Orthorhombic LaZnAg3Si2 from first principles

LaZnAg3Si2 was modelled from LaAg4Si2 (Cmmm) by replacing 25% of the Ag by Cu in an ordered pattern, then replacing Cu by Zn.

VASP relaxed the cell in PBEsol, with PBE PAW potentials (Si, Zn, Ag, La), a 500 eV cutoff, Gaussian smearing of 0.1 eV. A copy was also relaxed with the machine-learned potential SevenNet-l3i5.

Computing times, on virtual CPUs of a shared Intel Xeon server
Method | k-points | One run
PBEsol (VASP) | 9×9×9 | 3.7 min on 2 CPUs
r2SCAN (VASP) | 9×9×9 | 4.8 min on 8 CPUs
SevenNet-l3i5 | n/a | under 1 s on 1 CPU
One run is the wall time to compute the 7-atom cell from scratch, at fixed geometry with those k-points, plus any analysis of its bands, orbitals and charges, which differs between methods.

The density of states is a broadened average over interpolated bands, and can be 20% or more from the value at the Fermi level itself. The k-mesh alone can make changes of about 3% in the density of states, so its trend here is hardly resolved. A review of the runs doubts the density of states from PBEsol (VASP) and r2SCAN (VASP), as the k-mesh, or the interpolation on it, may be too coarse.

data_LaZnAg3Si2
_symmetry_space_group_name_H-M 'Amm2'
_symmetry_Int_Tables_number 38
_cell_length_a 4.172
_cell_length_b 4.221
_cell_length_c 14.326
_cell_angle_alpha 90
_cell_angle_beta 90
_cell_angle_gamma 90
loop_
_atom_site_label
_atom_site_fract_x
_atom_site_fract_y
_atom_site_fract_z
Si1 0.5 0 0.5821
Si2 0.5 0 0.4171
Zn1 0 0 0.6865
Ag1 0 0 0.3142
Ag2 0.5 0 0.8182
Ag3 0.5 0 0.1798
La1 0 0 0.0021

At 0 K, SevenNet-l3i5 finds no imaginary vibration in a supercell of 14 atoms.

Formation energy (eV/atom): PBEsol gives −0.366, SevenNet-l3i5 gives −0.354
Volume per atom (Å³): PBEsol gives 18.02, SevenNet-l3i5 gives 19.00
Bulk modulus (GPa): SevenNet-l3i5 gives 89
Density of states at E_F (states/eV per atom): PBEsol gives 0.33

It has no band gap in PBEsol.